Computed properties of KCrSeTe (R3m)

The starting structure is a calculated one from the Open Quantum Materials Database.

How was it computed?
We optimised the atoms and lattice with plane-wave r2SCAN in our DFT code, keeping the symmetry. We then ran G0W0@r2SCAN (VASP) on the result. For comparison we relaxed it with PBEsol (our DFT code).

Computing times, on virtual CPUs of a shared Intel Xeon server
Method | k-points | One run
r2SCAN (our DFT code) | 8×8×8 | 2.3 min on 2 CPUs
r2SCAN (VASP) | 8×8×8 | not given
PBEsol (our DFT code) | 8×8×8 | 2.5 min on 1 CPU
r2SCAN+rVV10 (our DFT code) | 8×8×8 | 98 s on 1 CPU
HSE06 (our DFT code) | 5×5×5 | 2.7 min on 2 CPUs
HISS (our DFT code) | 5×5×5 | 2.7 min on 2 CPUs
HSE06 (VASP) | 5×5×5 | not given
G0W0@r2SCAN (VASP) | 5×5×5 | not given
PBEsol+DMFT (w2dynamics) | 10×10×10 | not given
One run is the wall time to compute the 4-atom cell from scratch, at fixed geometry with those k-points, plus any analysis of its bands, orbitals and charges, which differs between methods. DMFT's k-points and times are for primitive cells, which can have fewer atoms, and one run covers its bands and all the iterations of its loop.

The G0W0@r2SCAN k-mesh misses a band edge, which was reached by a step of 0.13 eV along the r2SCAN bands. Spin-orbit coupling is left out of the properties listed below, though the crystal holds Te. Bulk KCrSeTe was computed with parallel spins. At its relaxed geometry under PBEsol, the lower of two antiparallel starts ends within 15 meV per magnetic atom, so the true order is left open.

Where are the atoms?
The crystal is trigonal, R3m (No. 160, hexagonal axes), with a = 3.989 Å, c = 23.083 Å. Its sites are K 3a (0, 0, 0.0002); Cr 3a (0, 0, 0.4865); Se 3a (0, 0, 0.7641); Te 3a (0, 0, 0.2184).

What does the calculation predict?
Band gap (eV): r2SCAN gives 0.81, G0W0@r2SCAN gives 1.67, PBEsol gives 0.55
Formation energy (eV/atom): r2SCAN gives −0.955, PBEsol gives −0.633
Spin moment per atom (μB): r2SCAN gives 0.75, PBEsol gives 0.75
Volume per atom (Å³): r2SCAN gives 26.51, PBEsol gives 25.36
Bulk modulus (GPa): PBEsol gives 42
Harmonic-mean electron mass (m_e): r2SCAN gives 0.404, PBEsol gives 0.354

In r2SCAN the valence edge is mainly Se p and Te p. In VASP, r2SCAN gives a band gap of 0.73 eV. Dynamical mean-field theory (PBEsol+DMFT in w2dynamics; U = 4.5 eV and J = 0.7 eV on Cr d; a static U of 3 eV on Se p and 2 eV on Te p) describes the paramagnet at 600 K. Such results depend on U and J, and a gap is typically 0.6 eV off. The paramagnet is an insulator, whose states are 27% Cr d just below the gap and 48% just above. It has a gap of about 0.8 eV and unscreened d moments of up to 3.4 μB.

What is known of its stability?
At 0 K, PBEsol finds no imaginary vibration at the zone centre.